Relaxed structures: Nb3Sb

The amount of Ti in strained Nb3Sb was varied, by putting it in place of one Nb atom (site 2 of 2) in cells of 32, 16 and 8 atoms. In each cell the atoms and the lattice normal to the strained plane relaxed.

Nb3Sb (P42/mmc), under -1.6% of biaxial strain in the (001) plane, relaxed in PBEsol (VASP):
{"group": "P4_2/mmc", "cell": {"a": 5.151, "c": 5.296}, "sites": [["Nb", "2e", 0, 0, 0.25], ["Nb", "4k", 0.2485, 0.5, 0.5], ["Sb", "2c", 0, 0.5, 0]]}

Ti substituting for Nb (site 2 of 2) in Nb3Sb (P42/mmc), under -1.6% of biaxial strain in the (001) plane, 4.17% Ti, relaxed in PBEsol (VASP):
{"group": "I-4m2", "cell": {"a": 10.302, "c": 10.574}, "sites": [["Nb", "2b", 0, 0, 0.5], ["Nb", "2c", 0, 0.5, 0.25], ["Nb", "2d", 0, 0.5, 0.75], ["Nb", "4e", 0, 0, 0.2501], ["Nb", "4f", 0, 0.5, 0.5003], ["Nb", "16j", 0.1239, 0.2503, 0.6257], ["Nb", "16j", 0.1244, 0.2499, 0.1256], ["Sb", "8i", 0, 0.248, 0.8767], ["Sb", "8i", 0, 0.25, 0.3755], ["Ti", "2a", 0, 0, 0]]}

Ti substituting for Nb (site 2 of 2) in Nb3Sb (P42/mmc), under -1.6% of biaxial strain in the (001) plane, 8.33% Ti, relaxed in PBEsol (VASP):
{"group": "I-42m", "cell": {"a": 7.285, "c": 10.562}, "sites": [["Nb", "2b", 0, 0, 0.5], ["Nb", "4e", 0, 0, 0.2506], ["Nb", "16j", 0.1259, 0.3736, 0.1262], ["Sb", "8i", 0.2481, 0.2481, 0.8771], ["Ti", "2a", 0, 0, 0]]}

Ti substituting for Nb (site 2 of 2) in Nb3Sb (P42/mmc), under -1.6% of biaxial strain in the (001) plane, 16.7% Ti, relaxed in PBEsol (VASP):
{"group": "P-4m2", "cell": {"a": 5.151, "c": 5.269}, "sites": [["Nb", "1c", 0.5, 0.5, 0.5], ["Nb", "4j", 0, 0.2534, 0.7454], ["Sb", "2g", 0, 0.5, 0.2425], ["Ti", "1b", 0.5, 0.5, 0]]}
